WTa3SSe7 (P3m1)

WTa3SSe7 was built from WMo3SSe7 (P3m1; itself made from MoSe2 by substitution) by replacing Mo by Ta.

Method
The geometry is from rev-vdW-DF2 (VASP, 450 eV cutoff) under symmetry constraints.

Computing times, on virtual CPUs of a shared server
Method | k-points | One run
rev-vdW-DF2 (VASP) | 11×11×1 | not given
r2SCAN (GPAW) | 11×11×1 | 4.1 min on 6 CPUs
One run is the wall time to compute the 12-atom cell from scratch, at fixed geometry with those k-points, plus any analysis of its bands, orbitals and charges, which differs between methods.

The density of states is a broadened average over interpolated bands, and can be 20% or more from the value at the Fermi level itself. The formation energy's elemental references include the S8 molecule.

Structure
The crystal is trigonal (P3m1). Its primitive cell in extended XYZ format, in Å:
12
Lattice="3.3945 0 0 -1.6973 2.9398 0 0 0 25.7866" pbc="T T T"
S 0 1.96 11.3
Se 1.697 0.98 4.908
Se 0 1.96 8.062
Se 1.697 0.98 1.601
Se 0 1.96 24.263
Se 1.697 0.98 17.744
Se 0 1.96 20.859
Se 1.697 0.98 14.339
Ta 1.697 0.98 9.788
Ta 1.697 0.98 22.562
Ta 0 1.96 16.04
W 0 1.96 3.253

Properties
Property | rev-vdW-DF2
Formation energy (eV/atom) | −0.783
Volume per atom (Å³) | 21.44
Density of states within 0.4 eV of E_F (states/eV per atom) | 0.52

It has no band gap in rev-vdW-DF2, and the states at the Fermi level are mainly Ta d.